Relaxed structures: YTl3

In YTl3, every Tl atom was replaced by Al or In. Each began in the structure of YTl3, and the atoms and the lattice relaxed within its symmetry.

YTl3 (Pm-3m), relaxed in PBEsol (GPAW):
{"group": "Pm-3m", "cell": {"a": 4.66}, "sites": [["Tl", "3c", 0, 0.5, 0.5], ["Y", "1a", 0, 0, 0]]}

YIn3 (Pm-3m), relaxed in SCAN (GPAW):
{"group": "Pm-3m", "cell": {"a": 4.589}, "sites": [["In", "3c", 0, 0.5, 0.5], ["Y", "1a", 0, 0, 0]]}

YIn3 (Pm-3m), held on the lattice of YTl3, relaxed in r2SCAN (VASP):
{"group": "Pm-3m", "cell": {"a": 4.733}, "sites": [["In", "3c", 0, 0.5, 0.5], ["Y", "1a", 0, 0, 0]]}

YIn3 (Pm-3m), held on the lattice of YTl3, relaxed in PBEsol (GPAW):
{"group": "Pm-3m", "cell": {"a": 4.66}, "sites": [["In", "3c", 0, 0.5, 0.5], ["Y", "1a", 0, 0, 0]]}

YIn3 (Pm-3m), held on the lattice of YTl3, relaxed in LDA (VASP):
{"group": "Pm-3m", "cell": {"a": 4.622}, "sites": [["In", "3c", 0, 0.5, 0.5], ["Y", "1a", 0, 0, 0]]}

YIn3 (Pm-3m), held on the lattice of YTl3, relaxed in SCAN (GPAW):
{"group": "Pm-3m", "cell": {"a": 4.693}, "sites": [["In", "3c", 0, 0.5, 0.5], ["Y", "1a", 0, 0, 0]]}
